Crystal record: Na4MnF7 (I-4m2)

The starting structure is that of Li4VF7 (F-43m), with V replaced by Mn, and Li replaced by Na.

Method
VASP relaxed the atoms and the lattice in PBE+U, with PBE PAW potentials (F, Na_pv, Mn_pv), a 520 eV cutoff, Gaussian smearing of 0.05 eV, U = 3.9 eV on Mn d and 4×4×3 k-points along the computed cell's own vectors. r2SCAN was run once at that geometry, with no U, from the same starting spins. The spins are collinear and spin–orbit coupling is left out, so no moment has an orbital part. An atom's moment is the part within a sphere round it, so the atoms' moments needn't add up to the cell's. In a test, such moments on V to Ni lay typically 0.2 to 0.4 μB from measured ordered moments. In a test, a search of spin orders like the one below ended with antiparallel spins for three in four known antiferromagnets, and with parallel ones for seven in eight ferromagnets.

Computing times, on virtual CPUs of a shared Intel Xeon server
Method | k-points | Work | Runs | Total CPU time
PBE+U (VASP) | 4×4×3 | 1 cell of 24 atoms, relaxed | 18 | 13 h
r2SCAN (VASP) | 4×4×3 | 1 cell of 24 atoms, fixed geometry | 1 | 1.9 h
A total includes any relaxation, mostly from another method's geometry, and further runs for band edges, spin states, other properties or references, whose cells and meshes can differ.

A machine-learned potential finds that the relaxed structure, once disturbed, distorts and gains about 85 meV per atom or more. The PBE+U formation energy is against the pure elements, each relaxed by the same method but with no U on Mn. It includes the fitted corrections of Wang et al. (2021) that the Materials Project uses: −0.462 eV for each F and −1.668 eV for each Mn. In a test on known compounds, such values lay typically 0.05 eV per atom from measured enthalpies, and over 0.18 in one case of ten. It doesn't show whether the crystal is stable against other compounds.

Results
Net spin moment of the 24-atom cell: PBE+U gives 0.00 μB, r2SCAN gives 0.00 μB
Formation energy: PBE+U gives −2.865 eV/atom
Volume: PBE+U gives 15.46 Å³ per atom

In PBE+U the state given has antiparallel spins that cancel, and a gap at the computed k-points. Its spins started with sizes of 5 μB on Mn. The cell was doubled to hold this order. The crystal was first relaxed from a start with parallel spins, and two other patterns of signs were then tried at that geometry. The lower lay 226 meV per atom of Mn below the first state, so it was relaxed in its turn and is the one given. The first had parallel spins, with a net moment of 8.00 μB for this cell. An order that wasn't tried may lie lower. The relaxation kept the symmetry of the atoms and their starting spins. Any distortions of under 0.02 Å were then averaged out. The crystal started in the space group F-43m and ended in I-4m2. That change may belong to this one state at 0 K, and need not be seen in a sample.

Structure
The crystal is tetragonal (I-4m2). Its 24-atom cell in JSON:
{"lattice_angstrom": [[0.0, 5.1321, -5.1321], [0.0, -5.1321, -5.1321], [-7.043, 0.0, 0.0]], "species": ["F", "F", "F", "F", "F", "F", "F", "F", "F", "F", "F", "F", "F", "F", "Na", "Na", "Na", "Na", "Na", "Na", "Na", "Na", "Mn", "Mn"], "fractional": [[0.0, 0.0, 0.806], [0.8135, 0.1865, 0.5], [0.1865, 0.1865, 0.5], [0.0, 0.0, 0.194], [0.0, 0.5, 0.75], [0.8135, 0.8135, 0.5], [0.1865, 0.8135, 0.5], [0.5, 0.5, 0.306], [0.3135, 0.6865, 0.0], [0.6865, 0.6865, 0.0], [0.5, 0.5, 0.694], [0.5, 0.0, 0.25], [0.3135, 0.3135, 0.0], [0.6865, 0.3135, 0.0], [0.0, 0.7249, 0.9439], [0.0, 0.2751, 0.9439], [0.7751, 0.5, 0.5561], [0.2249, 0.5, 0.5561], [0.5, 0.2249, 0.4439], [0.5, 0.7751, 0.4439], [0.2751, 0.0, 0.0561], [0.7249, 0.0, 0.0561], [0.0, 0.0, 0.5], [0.5, 0.5, 0.0]]}

Spin moments in μB, in the same order of atoms:
PBE+U: 0.04 0.00 0.00 0.04 0.00 0.00 0.00 −0.04 0.00 0.00 −0.04 0.00 0.00 0.00 0.00 0.00 0.00 0.00 0.00 0.00 0.00 0.00 3.84 −3.84
r2SCAN: 0.05 0.01 0.01 0.05 0.00 0.01 0.01 −0.05 −0.01 −0.01 −0.05 0.00 −0.01 −0.01 0.00 0.00 0.00 0.00 0.00 0.00 0.00 0.00 3.76 −3.76